Relaxed structures: La2Ti2O7

One point defect at a time was put into La2Ti2O7: Ti vacancy; La vacancy; Li interstitial. The perfect cell has 44 atoms. Its lattice was held, and the atoms relaxed.

A neutral Ti vacancy in La2Ti2O7 (Fd-3m), 44-atom cell, spin-polarized, relaxed in r2SCAN:
{"group": "P2/m", "cell": {"a": 7.374, "b": 7.374, "c": 10.428, "beta": 90.0}, "sites": [["La", "1a", 0, 0, 0], ["La", "1d", 0.5, 0, 0], ["La", "1f", 0, 0.5, 0.5], ["La", "1h", 0.5, 0.5, 0.5], ["La", "4o", 0.2568, 0.2537, 0.7523], ["O", "2m", 0.252, 0, 0.5678], ["O", "2m", 0.2531, 0, 0.8752], ["O", "2m", 0.2549, 0, 0.1841], ["O", "2n", 0.2505, 0.5, 0.6216], ["O", "2n", 0.2535, 0.5, 0.3221], ["O", "2n", 0.2784, 0.5, 0.9044], ["O", "4o", 0.0383, 0.2727, 0.1411], ["O", "4o", 0.0523, 0.1974, 0.3762], ["O", "4o", 0.4318, 0.2995, 0.122], ["O", "4o", 0.4472, 0.1974, 0.3761], ["Ti", "1c", 0, 0, 0.5], ["Ti", "1e", 0.5, 0.5, 0], ["Ti", "1g", 0.5, 0, 0.5], ["Ti", "4o", 0.2577, 0.2498, 0.2536]]}

A neutral Ti vacancy in La2Ti2O7 (Fd-3m), 44-atom cell, spin-polarized, relaxed in PBEsol:
{"group": "P2/m", "cell": {"a": 7.329, "b": 7.329, "c": 10.365, "beta": 90.0}, "sites": [["La", "1a", 0, 0, 0], ["La", "1d", 0.5, 0, 0], ["La", "1f", 0, 0.5, 0.5], ["La", "1h", 0.5, 0.5, 0.5], ["La", "4o", 0.2509, 0.2495, 0.7488], ["O", "2m", 0.2502, 0, 0.5708], ["O", "2m", 0.2549, 0, 0.8752], ["O", "2m", 0.2628, 0, 0.1844], ["O", "2n", 0.25, 0.5, 0.6222], ["O", "2n", 0.2503, 0.5, 0.3229], ["O", "2n", 0.2757, 0.5, 0.9024], ["O", "4o", 0.0411, 0.2656, 0.141], ["O", "4o", 0.0526, 0.1989, 0.3791], ["O", "4o", 0.4357, 0.3025, 0.1219], ["O", "4o", 0.4474, 0.198, 0.3763], ["Ti", "1c", 0, 0, 0.5], ["Ti", "1e", 0.5, 0.5, 0], ["Ti", "1g", 0.5, 0, 0.5], ["Ti", "4o", 0.2498, 0.2528, 0.2505]]}

A neutral La vacancy in La2Ti2O7 (Fd-3m), 44-atom cell, spin-polarized, relaxed in r2SCAN:
{"group": "P2/m", "cell": {"a": 7.374, "b": 7.374, "c": 10.428, "beta": 90.0}, "sites": [["La", "1a", 0, 0, 0], ["La", "1f", 0, 0.5, 0.5], ["La", "1h", 0.5, 0.5, 0.5], ["La", "4o", 0.2679, 0.2449, 0.7601], ["O", "2m", 0.2365, 0, 0.1939], ["O", "2m", 0.2505, 0, 0.5705], ["O", "2m", 0.2586, 0, 0.8831], ["O", "2n", 0.2421, 0.5, 0.328], ["O", "2n", 0.2507, 0.5, 0.6298], ["O", "2n", 0.2518, 0.5, 0.9295], ["O", "4o", 0.0464, 0.1974, 0.3766], ["O", "4o", 0.0504, 0.3041, 0.1259], ["O", "4o", 0.433, 0.3321, 0.1347], ["O", "4o", 0.4422, 0.1967, 0.3753], ["Ti", "1b", 0, 0.5, 0], ["Ti", "1c", 0, 0, 0.5], ["Ti", "1e", 0.5, 0.5, 0], ["Ti", "1g", 0.5, 0, 0.5], ["Ti", "4o", 0.2326, 0.2422, 0.2559]]}

A neutral La vacancy in La2Ti2O7 (Fd-3m), 44-atom cell, spin-polarized, relaxed in PBEsol:
{"group": "P2/m", "cell": {"a": 7.329, "b": 7.329, "c": 10.365, "beta": 90.0}, "sites": [["La", "1a", 0, 0, 0], ["La", "1f", 0, 0.5, 0.5], ["La", "1h", 0.5, 0.5, 0.5], ["La", "4o", 0.2718, 0.2462, 0.7618], ["O", "2m", 0.233, 0, 0.1971], ["O", "2m", 0.2526, 0, 0.573], ["O", "2m", 0.2553, 0, 0.8853], ["O", "2n", 0.2422, 0.5, 0.3312], ["O", "2n", 0.2513, 0.5, 0.6312], ["O", "2n", 0.252, 0.5, 0.9282], ["O", "4o", 0.0478, 0.197, 0.3766], ["O", "4o", 0.0494, 0.3043, 0.1255], ["O", "4o", 0.4337, 0.3237, 0.1323], ["O", "4o", 0.4444, 0.1984, 0.3756], ["Ti", "1b", 0, 0.5, 0], ["Ti", "1c", 0, 0, 0.5], ["Ti", "1e", 0.5, 0.5, 0], ["Ti", "1g", 0.5, 0, 0.5], ["Ti", "4o", 0.2405, 0.2516, 0.2526]]}

A neutral Li interstitial in La2Ti2O7 (Fd-3m), 44-atom cell, spin-polarized, relaxed in r2SCAN:
45
Lattice="0 5.2139 -5.2139 0 5.2139 5.2139 10.4277 0 0" pbc="T T T"
Ti 9.074 3.901 -3.877
La 3.95 3.953 -3.792
O 0.03 5.224 -3.153
O 2.597 2.618 -2.596
O 5.768 2.624 -2.59
O 7.865 4.697 -2.61
O 2.625 5.758 -2.588
O 5.217 5.245 -2.078
Ti 9.074 1.337 -1.312
La 3.95 1.422 -1.261
La 1.228 3.883 -1.331
Ti 6.58 3.939 -1.275
Ti 3.903 6.431 -1.332
La 9.133 6.526 -1.289
O 7.865 2.604 -0.517
O 2.643 7.851 -0.545
O 2.09 0.024 0.024
O 8.373 0.015 0.015
O 0.03 2.061 0.01
O 5.217 3.136 0.031
O 0.009 5.224 0.01
O 3.15 5.218 0.005
O 7.292 5.233 0.019
O 5.235 7.283 0.029
O 0.01 8.363 -0.005
O 2.625 2.625 0.544
O 7.847 7.85 0.551
Ti 1.281 1.223 1.223
Ti 3.903 3.882 1.217
La 6.502 1.309 1.309
La 9.133 3.925 1.312
La 1.37 6.499 1.285
Ti 6.419 6.515 1.301
O 5.235 5.243 2.07
O 0.523 2.623 2.623
O 7.815 2.582 2.582
O 2.643 4.668 2.638
O 7.847 5.765 2.636
O 9.906 7.819 2.605
O 4.651 2.651 2.651
O 0.01 5.209 3.15
Li 3.733 3.761 3.761
Ti 1.153 3.876 3.876
La 6.679 3.963 3.963
O 5.161 5.147 5.147

A neutral Li interstitial in La2Ti2O7 (Fd-3m), 44-atom cell, spin-polarized, relaxed in PBEsol:
45
Lattice="0 5.1827 -5.1827 0 5.1827 5.1827 10.3653 0 0" pbc="T T T"
Ti 9.056 3.874 -3.87
La 3.929 3.934 -3.76
O 0.018 5.182 -3.122
O 2.577 2.597 -2.586
O 5.726 2.614 -2.569
O 9.839 2.597 -2.586
O 7.788 4.666 -2.577
O 2.608 5.714 -2.58
O 5.205 5.202 -2.062
Ti 9.056 1.313 -1.308
La 1.222 3.861 -1.322
Ti 6.56 3.917 -1.265
Ti 3.882 6.406 -1.299
La 9.073 6.476 -1.293
La 3.929 1.423 -1.248
O 7.788 2.606 -0.517
O 2.619 7.796 -0.545
O 2.095 0.012 0.012
O 8.311 0.026 0.026
O 0.018 2.061 0
O 5.205 3.121 0.019
O 0.004 5.193 0.01
O 3.115 5.179 -0.004
O 7.252 5.195 0.012
O 5.19 7.256 0.027
O 0.002 8.301 0
O 2.608 2.603 0.531
O 7.793 7.795 0.536
Ti 1.302 1.223 1.223
Ti 3.882 3.884 1.223
La 6.441 1.31 1.31
La 9.073 3.889 1.293
La 1.355 6.459 1.276
Ti 6.4 6.491 1.308
O 5.19 5.21 2.074
O 0.509 2.6 2.6
O 4.638 2.624 2.624
O 7.765 2.566 2.566
O 2.619 4.638 2.613
O 7.793 5.718 2.612
O 0.002 5.183 3.118
Ti 1.163 3.848 3.848
Li 3.737 3.754 3.754
La 6.645 3.945 3.945
O 5.128 5.118 5.118
